Relaxed structures from a DFT study of Hf on Sn's site in SnO2 (P42/mnm); neutral

They can include metastable forms, forms that only their symmetry keeps from distorting, and reference structures, such as a clean host or a free molecule. Many lattices were held, and may come from another functional.

A supercell with the defect (1 Hf, 48 O and 23 Sn atoms), relaxed in r2SCAN:
72
Lattice="9.5296 0 0 0 9.5296 0 0 0 9.6208" pbc="T T T"
Hf 0 0 0
Sn 4.765 0 0
O 1.464 1.465 0
O 6.224 1.457 0
O 3.315 3.315 0
O 8.073 3.306 0
Sn 0 4.765 0
Sn 4.765 4.765 0
O 1.457 6.224 0
O 6.215 6.215 0
O 3.306 8.073 0
O 8.065 8.065 0
O 3.838 0.925 1.603
O 8.601 0.929 1.606
Sn 2.389 2.389 1.601
Sn 7.146 2.384 1.608
O 0.924 3.838 1.603
O 5.69 3.84 1.605
O 3.84 5.69 1.605
O 8.605 5.691 1.603
Sn 2.384 7.146 1.607
Sn 7.141 7.141 1.601
O 0.929 8.601 1.606
O 5.691 8.605 1.603
Sn 0 0 3.21
Sn 4.765 0 3.207
O 1.456 1.456 3.202
O 6.216 1.461 3.209
O 3.307 3.307 3.209
O 8.069 3.313 3.209
Sn 0 4.765 3.207
Sn 4.765 4.765 3.208
O 1.461 6.216 3.209
O 6.223 6.223 3.209
O 3.313 8.069 3.209
O 8.073 8.073 3.202
O 3.835 0.922 4.81
O 8.603 0.926 4.811
Sn 2.379 2.379 4.81
Sn 7.146 2.384 4.81
O 0.922 3.835 4.81
O 5.689 3.84 4.811
O 3.84 5.689 4.81
O 8.607 5.694 4.81
Sn 2.384 7.146 4.81
Sn 7.15 7.15 4.81
O 0.927 8.603 4.81
O 5.695 8.607 4.81
Sn 0 0 6.411
Sn 4.765 0 6.414
O 1.456 1.456 6.419
O 6.216 1.461 6.412
O 3.307 3.307 6.412
O 8.069 3.313 6.412
Sn 0 4.765 6.414
Sn 4.765 4.765 6.413
O 1.46 6.216 6.412
O 6.222 6.223 6.412
O 3.313 8.069 6.412
O 8.073 8.073 6.419
O 3.838 0.924 8.018
O 8.601 0.929 8.015
Sn 2.389 2.389 8.02
Sn 7.146 2.384 8.013
O 0.925 3.838 8.018
O 5.69 3.84 8.016
O 3.84 5.69 8.016
O 8.605 5.691 8.018
Sn 2.384 7.146 8.013
Sn 7.141 7.141 8.02
O 0.929 8.601 8.015
O 5.691 8.605 8.018

A supercell with the defect (1 Hf, 128 O and 63 Sn atoms), relaxed in r2SCAN:
192
Lattice="-9.5296 -9.5296 0 9.5296 -9.5296 0 0 -9.5296 12.8278" pbc="T T T"
O -1.456 -15.754 0
Sn -0.001 -14.294 0
O -3.307 -12.838 0
O 1.458 -12.838 0
O -6.225 -10.985 0
O -1.458 -10.986 0
O 3.308 -10.987 0
Sn -4.765 -9.531 0
Sn 0 -9.53 0
Sn 4.765 -9.528 0
O -8.065 -8.065 0
O -3.308 -8.073 0
O 1.458 -8.073 0
O 6.225 -8.074 0
O -6.215 -6.214 0
O -1.458 -6.221 0
O 3.307 -6.221 0
Sn -4.765 -4.765 0
Sn 0.001 -4.765 0
Sn 4.765 -4.765 0
O -3.315 -3.315 0
O 1.456 -3.305 0
O -1.465 -1.464 0
Hf 0 0 0
O -0.928 -18.131 1.607
Sn -2.383 -16.676 1.608
Sn 2.389 -16.67 1.601
O -3.84 -15.22 1.604
O 0.924 -15.221 1.603
O -5.689 -13.369 1.604
O -0.925 -13.369 1.603
O 3.84 -13.368 1.605
Sn -7.146 -11.913 1.608
Sn -2.382 -11.912 1.604
Sn 2.383 -11.912 1.603
Sn 7.141 -11.918 1.601
O -8.602 -10.458 1.607
O -3.84 -10.455 1.603
O 0.925 -10.455 1.603
O 5.691 -10.454 1.603
O -5.691 -8.605 1.603
O -0.925 -8.604 1.603
O 3.84 -8.604 1.603
Sn -2.383 -7.147 1.603
Sn 2.382 -7.147 1.604
O -3.84 -5.691 1.605
O 0.925 -5.69 1.603
O -0.924 -3.838 1.603
Sn 0 -19.059 3.213
O -3.312 -17.599 3.21
O 1.457 -17.603 3.202
O 3.307 -15.751 3.208
O -1.46 -15.746 3.21
Sn -4.765 -14.294 3.208
Sn 0 -14.294 3.207
Sn 4.765 -14.294 3.207
O -8.069 -12.842 3.21
O -3.307 -12.838 3.207
O 1.457 -12.838 3.207
O 6.223 -12.838 3.208
O -6.218 -10.989 3.21
O -1.458 -10.986 3.207
O 3.307 -10.986 3.207
O 8.073 -10.986 3.202
Sn -4.764 -9.53 3.207
Sn 0 -9.53 3.206
Sn 4.764 -9.529 3.207
O -3.307 -8.073 3.206
O 1.458 -8.073 3.207
O -1.457 -6.221 3.207
O 3.307 -6.221 3.207
Sn 0 -4.765 3.207
O 0.925 -19.985 4.814
O -0.926 -18.133 4.814
O 3.839 -18.134 4.81
Sn -2.383 -16.676 4.812
Sn 2.381 -16.678 4.81
O -3.841 -15.219 4.812
O 0.924 -15.221 4.81
O 5.69 -15.22 4.81
O -5.689 -13.369 4.812
O -0.924 -13.367 4.811
O 3.84 -13.369 4.81
O 8.606 -13.368 4.81
Sn -7.146 -11.913 4.812
Sn -2.383 -11.912 4.811
Sn 2.383 -11.912 4.81
Sn 7.149 -11.91 4.81
O -3.839 -10.454 4.811
O 0.925 -10.455 4.809
O 5.691 -10.454 4.81
O -0.925 -8.604 4.809
O 3.839 -8.605 4.811
Sn -2.382 -7.147 4.81
Sn 2.383 -7.147 4.811
O 0.924 -5.692 4.811
O -1.457 -20.515 6.414
Sn 0 -19.059 6.417
O -3.308 -17.602 6.415
O 1.457 -17.603 6.414
O -6.223 -15.752 6.415
O -1.458 -15.75 6.415
O 3.307 -15.752 6.412
Sn -4.765 -14.294 6.415
Sn 0 -14.294 6.414
Sn 4.765 -14.294 6.413
O -8.071 -12.838 6.415
O -3.307 -12.837 6.415
O 1.458 -12.838 6.413
O 6.223 -12.837 6.412
O -6.222 -10.987 6.415
O -1.457 -10.986 6.414
O 3.308 -10.987 6.413
Sn -4.765 -9.53 6.414
Sn 0 -9.53 6.411
Sn 4.765 -9.53 6.414
O -3.308 -8.072 6.413
O 1.457 -8.073 6.414
O -1.458 -6.221 6.413
Sn 0 -4.765 6.414
O -0.924 -22.897 8.017
Sn -2.383 -21.442 8.017
Sn 2.382 -21.442 8.018
O -3.839 -19.984 8.017
O 0.925 -19.985 8.019
O -5.691 -18.134 8.018
O -0.925 -18.133 8.019
O 3.839 -18.135 8.017
Sn -7.149 -16.678 8.018
Sn -2.383 -16.677 8.018
Sn 2.383 -16.677 8.017
Sn 7.146 -16.676 8.016
O -8.606 -15.221 8.018
O -3.84 -15.22 8.018
O 0.924 -15.221 8.017
O 5.689 -15.219 8.016
O -5.69 -13.369 8.018
O -0.924 -13.368 8.018
O 3.841 -13.369 8.016
Sn -2.381 -11.91 8.018
Sn 2.383 -11.913 8.016
O -3.839 -10.454 8.018
O 0.926 -10.456 8.014
O -0.925 -8.603 8.014
Sn 0 -23.823 9.621
O -3.307 -22.367 9.62
O 1.457 -22.367 9.621
O -1.458 -20.516 9.621
O 3.307 -20.516 9.621
Sn -4.764 -19.06 9.621
Sn 0 -19.059 9.622
Sn 4.764 -19.059 9.621
O -8.073 -17.603 9.626
O -3.307 -17.603 9.621
O 1.458 -17.602 9.621
O 6.218 -17.599 9.618
O -6.223 -15.751 9.62
O -1.457 -15.751 9.621
O 3.307 -15.751 9.62
O 8.069 -15.746 9.618
Sn -4.765 -14.294 9.62
Sn 0 -14.295 9.621
Sn 4.765 -14.294 9.62
O -3.307 -12.838 9.62
O 1.46 -12.842 9.618
O -1.457 -10.986 9.626
O 3.312 -10.99 9.618
Sn 0 -9.53 9.615
O 0.924 -24.75 11.225
O -0.925 -22.898 11.224
O 3.84 -22.898 11.222
Sn -2.382 -21.442 11.224
Sn 2.383 -21.442 11.224
O -3.84 -19.985 11.224
O 0.925 -19.985 11.225
O 5.691 -19.984 11.225
O -5.691 -18.135 11.225
O -0.925 -18.133 11.225
O 3.84 -18.133 11.224
O 8.602 -18.131 11.221
Sn -7.141 -16.67 11.227
Sn -2.383 -16.676 11.225
Sn 2.382 -16.677 11.224
Sn 7.146 -16.676 11.22
O -3.84 -15.22 11.222
O 0.925 -15.22 11.224
O 5.689 -15.22 11.224
O -0.924 -13.368 11.225
O 3.84 -13.369 11.224
Sn -2.389 -11.918 11.227
Sn 2.383 -11.913 11.22
O 0.928 -10.458 11.221

A supercell with the defect (1 Hf, 48 O and 23 Sn atoms), relaxed in HSE06:
72
Lattice="9.5124 0 0 0 9.5124 0 0 0 9.5805" pbc="T T T"
Hf 0 0 0
Sn 4.756 0 0
O 1.464 1.464 0
O 6.214 1.455 0
O 3.308 3.308 0
O 8.058 3.298 0
Sn 0 4.756 0
Sn 4.756 4.756 0
O 1.455 6.214 0
O 6.204 6.204 0
O 8.048 8.048 0
O 3.298 8.058 0
O 3.833 0.922 1.596
O 8.585 0.927 1.603
Sn 2.385 2.385 1.595
Sn 7.133 2.38 1.601
O 0.922 3.833 1.596
O 5.678 3.834 1.598
O 3.834 5.678 1.598
O 8.59 5.68 1.596
Sn 2.38 7.133 1.601
Sn 7.127 7.127 1.595
O 0.927 8.585 1.603
O 5.679 8.59 1.596
Sn 0 0 3.198
Sn 4.756 0 3.194
O 1.455 1.455 3.189
O 6.206 1.459 3.196
O 3.3 3.3 3.196
O 8.053 3.307 3.196
Sn 0 4.756 3.194
Sn 4.756 4.756 3.195
O 1.459 6.206 3.196
O 6.212 6.212 3.196
O 3.307 8.053 3.196
O 8.058 8.058 3.189
O 3.829 0.919 4.79
O 8.588 0.924 4.79
Sn 2.375 2.375 4.79
Sn 7.133 2.38 4.79
O 0.919 3.829 4.79
O 5.678 3.834 4.79
O 3.834 5.678 4.79
O 8.593 5.683 4.79
Sn 2.38 7.133 4.79
Sn 7.138 7.138 4.79
O 0.924 8.588 4.79
O 5.683 8.593 4.79
Sn 0 0 6.383
Sn 4.756 0 6.386
O 1.455 1.455 6.392
O 6.206 1.459 6.385
O 3.3 3.3 6.385
O 8.053 3.307 6.385
Sn 0 4.756 6.386
Sn 4.756 4.756 6.386
O 1.459 6.206 6.385
O 6.212 6.212 6.385
O 3.307 8.053 6.385
O 8.057 8.058 6.392
O 3.833 0.922 7.984
O 8.585 0.927 7.977
Sn 2.385 2.385 7.986
Sn 7.133 2.38 7.979
O 0.922 3.833 7.984
O 5.678 3.834 7.982
O 3.834 5.678 7.982
O 8.59 5.679 7.984
Sn 2.38 7.133 7.979
Sn 7.128 7.127 7.986
O 0.927 8.585 7.978
O 5.68 8.59 7.984

A supercell with the defect (1 Hf, 48 O and 23 Sn atoms), relaxed in PBEsol:
72
Lattice="9.5435 0 0 0 9.5435 0 0 0 9.6478" pbc="T T T"
Hf 0 0 0
Sn 4.772 0 0
O 1.465 1.465 0
O 6.235 1.461 0
O 3.318 3.318 0
O 8.083 3.309 0
Sn 0 4.772 0
Sn 4.772 4.772 0
O 1.461 6.235 0
O 6.225 6.225 0
O 3.309 8.083 0
O 8.078 8.078 0
O 3.845 0.923 1.607
O 8.617 0.927 1.604
Sn 2.392 2.392 1.604
Sn 7.157 2.386 1.612
O 0.923 3.845 1.607
O 5.696 3.847 1.609
O 3.847 5.696 1.609
O 8.62 5.699 1.607
Sn 2.386 7.157 1.612
Sn 7.152 7.152 1.604
O 0.927 8.617 1.605
O 5.699 8.62 1.607
Sn 0 0 3.218
Sn 4.772 0 3.216
O 1.46 1.46 3.209
O 6.227 1.464 3.218
O 3.309 3.309 3.217
O 8.079 3.316 3.218
Sn 0 4.772 3.216
Sn 4.772 4.772 3.217
O 1.465 6.227 3.218
O 6.234 6.234 3.217
O 3.316 8.079 3.218
O 8.084 8.084 3.21
O 3.842 0.921 4.824
O 8.618 0.926 4.824
Sn 2.382 2.382 4.824
Sn 7.156 2.387 4.824
O 0.921 3.842 4.824
O 5.696 3.848 4.824
O 3.848 5.696 4.824
O 8.622 5.702 4.824
Sn 2.387 7.156 4.824
Sn 7.161 7.161 4.824
O 0.926 8.618 4.824
O 5.702 8.622 4.824
Sn 0 0 6.43
Sn 4.772 0 6.432
O 1.46 1.46 6.438
O 6.227 1.465 6.43
O 3.309 3.309 6.43
O 8.079 3.316 6.43
Sn 0 4.772 6.432
Sn 4.772 4.772 6.431
O 1.464 6.227 6.43
O 6.234 6.234 6.43
O 3.316 8.079 6.43
O 8.084 8.084 6.438
O 3.845 0.923 8.04
O 8.617 0.927 8.043
Sn 2.392 2.392 8.044
Sn 7.157 2.386 8.036
O 0.923 3.845 8.041
O 5.696 3.847 8.039
O 3.847 5.696 8.039
O 8.62 5.699 8.04
Sn 2.386 7.157 8.036
Sn 7.152 7.152 8.044
O 0.927 8.617 8.044
O 5.699 8.62 8.041
